Relaxed structures from a DFT study of In on Sb's site in Sb2Te3 (R-3m)

They can include metastable forms and reference structures, such as a clean host or a free molecule. Learned potentials proposed many of the starting structures, and made any amorphous part.

A periodic cell (InSb19Te30, charge -2), relaxed in r2SCAN+rVV10:
50
Lattice="10.7161 -3.7122 0 -4.2864 2.4748 -10.3073 0 14.8487 0" pbc="T T T"
Te 0.008 9.922 -10.302
Sb 6.437 8.649 -8.367
Sb -2.139 8.665 -8.366
Sb 2.151 8.677 -8.362
Sb 6.41 1.216 -8.309
In 2.147 1.265 -8.31
Sb 0.031 4.92 -8.319
Sb 4.267 4.921 -8.344
Sb 0.003 12.424 -8.311
Sb 4.293 12.416 -8.313
Sb -2.104 16.046 -8.328
Te 6.4 3.735 -6.651
Te 4.272 7.428 -6.675
Te -0.025 7.453 -6.661
Te 6.418 11.136 -6.658
Te 4.326 -0.002 -6.586
Te -2.129 3.711 -6.642
Te 2.123 3.804 -6.596
Te -2.167 11.119 -6.65
Te 2.122 11.173 -6.625
Te -0.064 14.854 -6.585
Te 6.459 -1.246 -3.701
Te 0.03 2.462 -3.703
Te 4.28 2.469 -3.69
Te 8.593 2.462 -3.672
Te 2.151 6.179 -3.673
Te 6.443 6.191 -3.661
Te 0.027 9.883 -3.696
Te 4.318 9.853 -3.682
Te 8.581 9.873 -3.695
Te 2.15 13.61 -3.714
Sb 8.58 -2.465 -1.985
Sb 6.426 1.235 -1.988
Sb 4.264 4.968 -1.978
Sb 8.549 4.962 -1.99
Sb 2.12 8.628 -1.986
Sb -0.017 12.402 -2.024
Sb 4.293 12.375 -1.986
Sb 2.173 1.227 -1.945
Sb -0.027 4.895 -1.912
Sb 6.415 8.721 -1.9
Te 10.71 -3.7 -0.012
Te 4.294 -0.018 -0.043
Te 8.556 -0.029 -0.033
Te 2.14 3.699 -0.024
Te 6.431 3.715 -0.008
Te -0.008 7.423 -0.018
Te 8.586 7.437 -0.004
Te 2.149 11.148 -0.014
Te 6.424 11.181 -0.023

A periodic cell (InSb19Te30), relaxed in r2SCAN+rVV10:
50
Lattice="10.7161 -3.7122 0 -4.2864 2.4748 -10.3073 0 14.8487 0" pbc="T T T"
Te 4.252 2.467 -10.298
Te -0.002 9.904 -10.305
In 2.126 1.203 -8.353
Sb 6.448 8.649 -8.379
Sb 2.139 8.65 -8.352
Sb 0.011 12.371 -8.36
Sb 4.283 12.352 -8.362
Sb -2.135 16.072 -8.359
Sb 6.407 1.236 -8.298
Sb -0.008 4.948 -8.335
Sb 4.271 4.94 -8.316
Sb -2.137 8.659 -8.344
Te 4.244 0.018 -6.665
Te 2.107 3.661 -6.699
Te 4.276 7.431 -6.659
Te 6.406 11.135 -6.677
Te -2.147 11.17 -6.656
Te -0.031 14.844 -6.685
Te -2.18 3.736 -6.611
Te 6.417 3.743 -6.61
Te -0.02 7.431 -6.635
Te 2.118 11.14 -6.647
Te 6.451 -1.231 -3.732
Te 0.018 2.482 -3.695
Te 4.331 2.473 -3.663
Te 8.598 2.453 -3.705
Te 2.171 6.18 -3.664
Te 6.451 6.154 -3.707
Te 0.021 9.886 -3.693
Te 4.303 9.89 -3.701
Te 8.601 9.937 -3.687
Te 2.163 13.605 -3.699
Sb 8.587 -2.442 -1.982
Sb 2.156 1.242 -1.975
Sb 6.447 1.243 -1.976
Sb -0.004 4.948 -1.983
Sb 8.574 4.943 -1.996
Sb 4.296 4.956 -1.96
Sb 2.138 8.66 -1.984
Sb 6.452 8.666 -2.009
Sb 0.008 12.387 -1.999
Sb 4.304 12.374 -2.029
Te 0.001 0.009 -0.014
Te 4.306 -0.013 -0.003
Te 2.132 3.712 0
Te 6.436 3.709 -0.009
Te 10.703 3.691 -0.018
Te 8.557 7.417 -0.017
Te 2.142 11.15 -0.021
Te 6.436 11.171 -0.023

A periodic cell (InSb19Te30, charge -1, net moment 1 μB), relaxed in r2SCAN+rVV10:
50
Lattice="10.7161 -3.7122 0 -4.2864 2.4748 -10.3073 0 14.8487 0" pbc="T T T"
Sb 6.44 8.646 -8.369
Sb -2.149 8.662 -8.359
Sb 2.143 8.667 -8.37
Sb 6.416 1.218 -8.297
In 2.146 1.252 -8.289
Sb 0.015 4.944 -8.314
Sb 4.273 4.932 -8.342
Sb 0.01 12.405 -8.334
Sb 4.292 12.381 -8.317
Sb -2.111 16.057 -8.349
Te 4.276 7.424 -6.678
Te -2.154 11.144 -6.656
Te 6.424 11.13 -6.664
Te 4.299 0.011 -6.601
Te -2.15 3.723 -6.62
Te 6.408 3.736 -6.635
Te 2.119 3.757 -6.627
Te -0.024 7.452 -6.647
Te 2.126 11.152 -6.631
Te -0.042 14.851 -6.627
Te 6.463 -1.243 -3.715
Te 0.038 2.463 -3.696
Te 4.312 2.463 -3.677
Te 8.599 2.46 -3.687
Te 2.163 6.178 -3.677
Te 6.444 6.188 -3.672
Te 0.023 9.886 -3.698
Te 4.321 9.877 -3.676
Te 8.594 9.901 -3.685
Te 2.167 13.604 -3.697
Sb 8.594 -2.457 -1.992
Sb 6.443 1.237 -1.985
Sb 4.278 4.959 -1.979
Sb 8.553 4.959 -2
Sb 2.128 8.639 -1.998
Sb 0.002 12.397 -2.014
Sb 4.308 12.375 -1.988
Sb 2.176 1.227 -1.943
Sb -0.016 4.915 -1.94
Sb 6.432 8.709 -1.922
Te 0.006 0.004 -0.011
Te 4.312 -0.011 -0.01
Te 8.555 -0.019 -0.017
Te 2.138 3.705 -0.012
Te 6.432 3.713 -0.013
Te -0.009 7.414 -0.022
Te 4.288 7.437 0.001
Te 8.577 7.433 -0.001
Te 2.153 11.145 -0.016
Te 6.443 11.182 -0.01

A periodic cell (InSb37Te57), relaxed in r2SCAN+rVV10:
95
Lattice="-4.2864 9.8991 -10.3073 -15.0026 3.7122 0 -4.2864 12.3739 10.3073" pbc="T T T"
Te -4.294 9.896 -10.301
Sb -17.159 12.364 -8.338
Sb -12.871 12.357 -8.344
Sb -8.586 12.361 -8.337
Te -4.289 7.42 -6.652
Te -15.003 11.137 -6.657
Te -10.716 11.132 -6.653
Te -6.432 11.132 -6.656
Te -17.146 14.846 -6.662
Te -12.861 14.834 -6.663
Te -8.577 14.835 -6.652
Te -4.295 9.903 -3.652
Te -12.864 17.321 -3.661
Te -10.721 6.188 -3.642
Te -6.431 6.19 -3.638
Te -17.152 9.905 -3.637
Te -12.859 9.905 -3.634
Te -8.573 9.905 -3.637
Te -15.019 13.612 -3.63
Te -10.721 13.61 -3.647
Te -6.435 13.615 -3.634
Te -17.158 17.308 -3.619
Te -8.568 17.318 -3.63
Sb -12.86 4.956 -1.964
Sb -8.568 4.956 -1.955
Sb -4.284 4.95 -1.964
Sb -10.706 8.667 -1.956
Sb -6.418 8.674 -1.954
Sb -17.148 12.374 -1.961
Sb -8.579 12.384 -1.962
Sb -19.302 16.087 -1.951
Sb -10.715 16.096 -1.953
Sb -12.855 19.798 -1.958
Sb -8.569 19.8 -1.953
Sb -14.993 8.674 -1.949
Sb -12.856 12.385 -1.948
Sb -15.008 16.085 -1.94
Sb -6.425 16.09 -1.94
Sb -17.147 19.801 -1.94
Te -10.72 3.707 0.003
Te -6.434 3.705 -0.001
Te -2.15 3.711 0.002
Te -12.862 7.426 0.005
Te -8.577 7.419 0.005
Te -4.295 7.466 0.023
Te -15.009 11.14 0.005
Te -10.723 11.139 0.003
Te -6.409 11.112 0.027
Te -17.183 14.828 0.036
Te -12.858 14.84 0.019
Te -8.586 14.845 0.009
Te -19.294 18.554 0.018
Te -15.011 18.562 0.023
Te -10.728 18.554 0.013
Te -21.437 22.271 0.013
Te -17.15 22.266 0.008
Te -12.868 22.266 0.008
In -4.301 9.879 1.944
Sb -15.018 6.175 1.965
Sb -10.729 6.173 1.959
Sb -6.45 6.165 1.973
Sb -17.162 9.884 1.963
Sb -12.879 9.89 1.964
Sb -8.595 9.886 1.97
Sb -15.017 13.589 2
Sb -10.732 13.602 1.979
Sb -6.448 13.599 1.978
Sb -17.165 17.321 1.997
Sb -12.884 17.308 1.978
Sb -8.592 17.309 1.978
Sb -19.307 21.023 1.971
Sb -15.015 21.023 1.975
Sb -10.734 21.02 1.974
Te -15.011 8.66 3.643
Te -10.726 8.657 3.639
Te -6.422 8.66 3.61
Te -17.185 12.375 3.601
Te -19.306 16.036 3.592
Te -12.863 12.363 3.666
Te -8.585 12.364 3.662
Te -15.008 16.073 3.675
Te -10.724 16.084 3.663
Te -6.432 16.079 3.658
Te -17.155 19.796 3.665
Te -12.863 19.789 3.66
Te -15.008 11.125 6.686
Te -10.725 11.127 6.668
Te -6.436 11.143 6.677
Te -17.159 14.845 6.669
Te -12.867 14.846 6.665
Te -8.579 14.852 6.664
Te -19.298 18.567 6.674
Sb -15 13.616 8.348
Sb -10.716 13.609 8.344
Sb -6.425 13.618 8.354

A periodic cell (InSb37Te57), relaxed in r2SCAN+rVV10:
95
Lattice="-4.2864 9.8991 -10.3073 -15.0026 3.7122 0 -4.2864 12.3739 10.3073" pbc="T T T"
Te -4.292 9.896 -10.3
Sb -17.152 12.371 -8.314
Sb -12.866 12.369 -8.321
Sb -8.582 12.369 -8.315
Te -4.293 7.42 -6.615
Te -15.007 11.139 -6.614
Te -10.726 11.133 -6.613
Te -6.437 11.135 -6.616
Te -12.868 14.849 -6.616
Te -8.578 14.844 -6.606
Te -17.157 14.852 -6.613
Te -10.718 6.186 -3.679
Te -6.431 6.186 -3.675
Te -17.152 9.9 -3.675
Te -12.862 9.9 -3.68
Te -8.574 9.902 -3.675
Te -4.288 9.9 -3.684
Te -15.007 13.613 -3.67
Te -10.721 13.613 -3.683
Te -6.427 13.605 -3.671
Te -17.148 17.311 -3.666
Te -12.863 17.321 -3.673
Te -8.579 17.314 -3.671
Sb -12.865 4.947 -1.984
Sb -8.574 4.949 -1.971
Sb -4.292 4.94 -1.984
Sb -15.003 8.664 -1.974
Sb -10.716 8.664 -1.975
Sb -6.426 8.667 -1.972
Sb -17.154 12.376 -1.971
Sb -12.862 12.375 -1.969
Sb -8.585 12.381 -1.981
Sb -19.294 16.077 -1.966
Sb -15 16.086 -1.968
Sb -10.722 16.086 -1.967
Sb -6.435 16.084 -1.966
Sb -17.153 19.794 -1.968
Sb -12.866 19.793 -1.974
Sb -8.577 19.793 -1.974
Te -10.72 3.707 0.007
Te -6.433 3.708 0.001
Te -2.152 3.712 0.003
Te -12.863 7.425 0.004
Te -8.578 7.419 0.006
Te -4.295 7.462 0.024
Te -15.009 11.135 0.003
Te -10.72 11.139 0.007
Te -6.404 11.114 0.025
Te -17.186 14.823 0.029
Te -12.865 14.841 0.013
Te -8.581 14.841 0.009
Te -19.294 18.556 0.013
Te -15.011 18.554 0.014
Te -10.729 18.553 0.012
Te -21.437 22.27 0.013
Te -17.15 22.267 0.008
Te -12.867 22.27 0.013
Sb -15.013 6.184 1.984
Sb -10.726 6.182 1.985
Sb -6.441 6.183 2
Sb -17.154 9.896 1.991
Sb -12.871 9.896 1.985
Sb -8.579 9.885 2
In -4.3 9.887 1.958
Sb -15.016 13.601 2.005
Sb -10.727 13.607 1.995
Sb -6.436 13.599 1.997
Sb -17.163 17.318 2.001
Sb -12.873 17.314 1.997
Sb -8.584 17.313 1.994
Sb -19.298 21.027 1.994
Sb -15.011 21.027 1.992
Sb -10.726 21.029 1.991
Te -6.416 8.669 3.634
Te -17.18 12.382 3.632
Te -19.299 16.048 3.63
Te -15.011 8.662 3.692
Te -10.723 8.658 3.69
Te -12.875 12.369 3.699
Te -8.588 12.365 3.701
Te -15.017 16.081 3.706
Te -10.725 16.082 3.701
Te -6.436 16.076 3.695
Te -17.158 19.791 3.701
Te -12.867 19.796 3.695
Te -15.013 11.13 6.633
Te -10.723 11.132 6.627
Te -6.437 11.127 6.635
Te -17.153 14.84 6.627
Te -12.861 14.843 6.629
Te -8.577 14.844 6.626
Te -19.294 18.553 6.631
Sb -15.006 13.607 8.329
Sb -10.721 13.607 8.332
Sb -6.432 13.606 8.335

A periodic cell (InSb19Te30), relaxed in HSE06:
50
Lattice="10.7161 -3.7122 0 -4.2864 2.4748 -10.3073 0 14.8487 0" pbc="T T T"
Te 0.031 2.458 -10.302
Te 4.243 2.464 -10.295
In 2.13 1.206 -8.369
Sb 6.447 8.647 -8.386
Sb -2.136 8.654 -8.356
Sb 2.144 8.652 -8.361
Sb 4.296 12.347 -8.368
Sb 0.008 12.365 -8.364
Sb -2.136 16.062 -8.365
Sb 6.414 1.227 -8.301
Sb -0.007 4.949 -8.343
Sb 4.278 4.944 -8.324
Te 4.242 0.014 -6.714
Te -2.171 3.725 -6.653
Te 2.111 3.661 -6.745
Te 6.42 3.736 -6.651
Te -0.016 7.431 -6.671
Te 4.273 7.429 -6.689
Te 2.125 11.145 -6.684
Te 6.412 11.127 -6.701
Te -2.151 11.164 -6.69
Te -0.015 14.845 -6.734
Te 6.444 -1.233 -3.692
Te 0.015 2.482 -3.651
Te 8.594 2.457 -3.661
Te 6.446 6.157 -3.668
Te 0.014 9.891 -3.659
Te 4.3 9.899 -3.657
Te 8.595 9.934 -3.65
Te 2.16 13.614 -3.658
Te 4.32 2.471 -3.637
Te 2.165 6.182 -3.633
Sb 8.582 -2.443 -1.974
Sb 2.153 1.25 -1.962
Sb 6.439 1.246 -1.97
Sb 8.572 4.947 -1.989
Sb -0.002 4.955 -1.973
Sb 4.293 4.951 -1.957
Sb 2.133 8.662 -1.978
Sb 6.452 8.659 -2.004
Sb 0.009 12.391 -1.987
Sb 4.3 12.381 -2.017
Te 0.002 0.011 -0.019
Te 2.134 3.714 -0.003
Te 6.436 3.709 -0.011
Te 10.707 3.698 -0.019
Te 4.285 7.426 -0.004
Te 8.559 7.422 -0.02
Te 2.141 11.15 -0.019
Te 6.437 11.179 -0.013

A periodic cell (InSb19Te30, charge -2), relaxed in HSE06:
50
Lattice="10.7161 -3.7122 0 -4.2864 2.4748 -10.3073 0 14.8487 0" pbc="T T T"
Sb 6.434 8.646 -8.376
Sb -2.136 8.66 -8.37
Sb 2.154 8.67 -8.372
Sb 6.404 1.203 -8.318
In 2.155 1.262 -8.316
Sb 0.031 4.914 -8.323
Sb 4.264 4.917 -8.344
Sb 0.007 12.425 -8.32
Sb 4.303 12.422 -8.316
Sb -2.101 16.043 -8.335
Te -2.132 3.716 -6.675
Te 6.401 3.719 -6.682
Te -0.02 7.448 -6.694
Te 4.277 7.426 -6.701
Te -2.169 11.119 -6.687
Te 6.421 11.132 -6.688
Te 2.133 11.172 -6.663
Te 4.36 -0.028 -6.61
Te 2.118 3.831 -6.624
Te -0.089 14.834 -6.624
Te 6.462 -1.247 -3.659
Te 0.027 2.473 -3.669
Te 4.273 2.475 -3.655
Te 0.019 9.886 -3.661
Te 8.583 9.868 -3.651
Te 2.147 13.613 -3.671
Te 8.588 2.468 -3.64
Te 2.159 6.195 -3.645
Te 6.442 6.182 -3.635
Te 4.315 9.866 -3.646
Sb 8.586 -2.457 -1.975
Sb 6.424 1.234 -1.986
Sb 4.258 4.973 -1.977
Sb 8.537 4.966 -1.986
Sb 2.115 8.628 -1.984
Sb -0.014 12.407 -2.016
Sb 4.297 12.385 -1.975
Sb 2.178 1.231 -1.932
Sb -0.033 4.885 -1.904
Sb 6.403 8.732 -1.891
Te -0.007 0.011 -0.017
Te 4.291 -0.011 -0.046
Te 8.557 -0.021 -0.041
Te 2.136 3.703 -0.031
Te 6.431 3.712 -0.014
Te -0.002 7.422 -0.022
Te 4.292 7.437 -0.001
Te 8.584 7.437 -0.007
Te 2.153 11.148 -0.01
Te 6.428 11.178 -0.027

A periodic cell (InSb19Te30, charge -1, net moment 1 μB), relaxed in HSE06:
50
Lattice="10.7161 -3.7122 0 -4.2864 2.4748 -10.3073 0 14.8487 0" pbc="T T T"
Sb 6.44 8.645 -8.376
Sb -2.142 8.659 -8.363
Sb 2.148 8.664 -8.376
Sb -2.112 16.052 -8.356
In 2.15 1.247 -8.297
Sb 6.419 1.213 -8.306
Sb 0.013 4.939 -8.322
Sb 4.275 4.933 -8.345
Sb 0.01 12.399 -8.344
Sb 4.302 12.379 -8.329
Te -2.149 3.72 -6.658
Te 6.413 3.729 -6.669
Te 2.119 3.767 -6.67
Te -0.017 7.444 -6.681
Te 4.279 7.423 -6.7
Te -2.157 11.142 -6.688
Te 6.423 11.126 -6.689
Te 2.135 11.156 -6.672
Te -0.051 14.838 -6.673
Te 4.314 -0.008 -6.647
Te 6.462 -1.247 -3.67
Te 0.031 2.472 -3.657
Te 8.595 2.466 -3.65
Te 0.017 9.89 -3.663
Te 2.164 13.608 -3.655
Te 4.302 2.468 -3.643
Te 2.161 6.188 -3.64
Te 6.444 6.18 -3.644
Te 4.313 9.888 -3.642
Te 8.595 9.899 -3.647
Sb 8.595 -2.453 -1.979
Sb 6.442 1.24 -1.98
Sb 4.278 4.964 -1.973
Sb 8.547 4.961 -1.991
Sb 2.125 8.644 -1.99
Sb 0.004 12.402 -2.001
Sb 4.305 12.38 -1.979
Sb 2.173 1.233 -1.931
Sb -0.022 4.913 -1.929
Sb 6.424 8.71 -1.92
Te 0.004 0.007 -0.014
Te 4.314 -0.011 -0.012
Te 8.552 -0.016 -0.016
Te 2.138 3.711 -0.017
Te 6.434 3.711 -0.013
Te -0.001 7.415 -0.021
Te 4.29 7.431 -0.003
Te 8.576 7.432 -0.005
Te 2.156 11.148 -0.011
Te 6.442 11.179 -0.014

A periodic cell (InSb19Te30), relaxed in DD-RSH-CAM:
50
Lattice="10.7161 -3.7122 0 -4.2864 2.4748 -10.3073 0 14.8487 0" pbc="T T T"
Te 0.024 2.46 -10.305
Te 4.249 2.467 -10.298
In 2.129 1.207 -8.356
Sb 6.446 8.647 -8.378
Sb 2.143 8.653 -8.353
Sb 4.292 12.349 -8.36
Sb 0.009 12.367 -8.356
Sb -2.136 16.065 -8.357
Sb 6.412 1.23 -8.293
Sb -0.006 4.949 -8.334
Sb 4.276 4.943 -8.316
Sb -2.138 8.657 -8.346
Te 4.245 0.013 -6.671
Te 2.11 3.666 -6.701
Te 4.274 7.429 -6.658
Te 6.41 11.128 -6.671
Te -2.151 11.166 -6.656
Te -0.023 14.843 -6.694
Te -2.173 3.728 -6.617
Te 6.42 3.739 -6.615
Te -0.017 7.432 -6.638
Te 2.122 11.143 -6.648
Te 6.447 -1.233 -3.727
Te 0.017 2.482 -3.689
Te 4.324 2.472 -3.667
Te 8.596 2.456 -3.696
Te 2.169 6.182 -3.668
Te 6.449 6.154 -3.705
Te 0.017 9.891 -3.694
Te 4.302 9.897 -3.693
Te 8.597 9.935 -3.684
Te 2.16 13.611 -3.694
Sb 8.584 -2.443 -1.984
Sb 2.152 1.248 -1.973
Sb 6.441 1.245 -1.977
Sb 8.573 4.947 -1.998
Sb 0 4.953 -1.983
Sb 4.294 4.952 -1.965
Sb 2.134 8.661 -1.987
Sb 6.452 8.658 -2.011
Sb 0.008 12.389 -1.997
Sb 4.3 12.379 -2.026
Te 0.002 0.01 -0.017
Te 2.132 3.713 -0.001
Te 6.436 3.71 -0.011
Te 10.705 3.695 -0.019
Te 4.284 7.427 -0.002
Te 8.557 7.42 -0.019
Te 2.141 11.149 -0.02
Te 6.437 11.173 -0.018

A periodic cell (InSb19Te30, charge -2), relaxed in DD-RSH-CAM:
50
Lattice="10.7161 -3.7122 0 -4.2864 2.4748 -10.3073 0 14.8487 0" pbc="T T T"
Sb 6.435 8.647 -8.368
Sb -2.136 8.661 -8.364
Sb 2.153 8.672 -8.364
Sb 6.407 1.209 -8.31
In 2.153 1.263 -8.304
Sb 0.028 4.919 -8.317
Sb 4.267 4.919 -8.339
Sb 0.007 12.421 -8.312
Sb 4.299 12.418 -8.31
Sb -2.104 16.048 -8.329
Te 4.274 7.427 -6.671
Te -0.022 7.45 -6.659
Te -2.168 11.118 -6.653
Te 6.419 11.133 -6.657
Te 4.343 -0.015 -6.583
Te -2.134 3.716 -6.641
Te 6.401 3.725 -6.65
Te 2.118 3.816 -6.597
Te 2.129 11.169 -6.627
Te -0.078 14.844 -6.596
Te 6.462 -1.247 -3.693
Te 0.032 2.47 -3.7
Te 4.277 2.474 -3.687
Te 8.592 2.466 -3.673
Te 2.155 6.189 -3.672
Te 6.442 6.187 -3.664
Te 0.022 9.884 -3.697
Te 4.316 9.86 -3.679
Te 8.582 9.868 -3.684
Te 2.149 13.615 -3.706
Sb 8.584 -2.46 -1.985
Sb 6.425 1.233 -1.992
Sb 4.259 4.97 -1.982
Sb 8.541 4.965 -1.993
Sb 2.116 8.629 -1.991
Sb -0.014 12.404 -2.025
Sb 4.296 12.382 -1.986
Sb 2.177 1.231 -1.942
Sb -0.03 4.889 -1.912
Sb 6.406 8.726 -1.899
Te -0.006 0.011 -0.016
Te 4.297 -0.017 -0.042
Te 8.552 -0.025 -0.036
Te 2.137 3.701 -0.028
Te 6.43 3.711 -0.013
Te -0.006 7.423 -0.021
Te 4.291 7.44 0.001
Te 8.586 7.438 -0.006
Te 2.151 11.147 -0.011
Te 6.428 11.184 -0.024

A periodic cell (InSb19Te30, charge -1, net moment 1 μB), relaxed in DD-RSH-CAM:
50
Lattice="10.7161 -3.7122 0 -4.2864 2.4748 -10.3073 0 14.8487 0" pbc="T T T"
Sb 6.441 8.646 -8.369
Sb -2.142 8.661 -8.356
Sb 2.147 8.665 -8.368
In 2.149 1.248 -8.288
Sb 6.418 1.217 -8.298
Sb 0.012 4.941 -8.314
Sb 4.275 4.933 -8.338
Sb 0.011 12.398 -8.336
Sb 4.298 12.379 -8.322
Sb -2.114 16.055 -8.349
Te 4.278 7.424 -6.671
Te -2.156 11.143 -6.654
Te 6.422 11.128 -6.658
Te 4.307 -0.001 -6.612
Te -2.151 3.721 -6.623
Te 6.413 3.734 -6.635
Te 2.118 3.761 -6.635
Te -0.019 7.447 -6.647
Te 2.132 11.153 -6.636
Te -0.049 14.843 -6.639
Te 6.463 -1.246 -3.705
Te 0.035 2.471 -3.692
Te 4.306 2.467 -3.675
Te 8.599 2.465 -3.684
Te 2.161 6.184 -3.672
Te 6.445 6.183 -3.676
Te 0.02 9.889 -3.698
Te 4.316 9.884 -3.676
Te 8.594 9.899 -3.68
Te 2.166 13.609 -3.69
Sb 8.595 -2.454 -1.989
Sb 6.443 1.239 -1.986
Sb 4.278 4.962 -1.98
Sb 8.551 4.96 -1.999
Sb 2.126 8.643 -1.998
Sb 0.003 12.399 -2.012
Sb 4.304 12.378 -1.989
Sb 2.172 1.233 -1.941
Sb -0.019 4.914 -1.938
Sb 6.426 8.705 -1.927
Te 0.004 0.006 -0.013
Te 4.315 -0.013 -0.011
Te 8.551 -0.018 -0.015
Te 2.138 3.709 -0.014
Te 6.434 3.711 -0.012
Te -0.005 7.414 -0.021
Te 4.289 7.434 -0.001
Te 8.576 7.432 -0.005
Te 2.155 11.146 -0.012
Te 6.442 11.182 -0.014
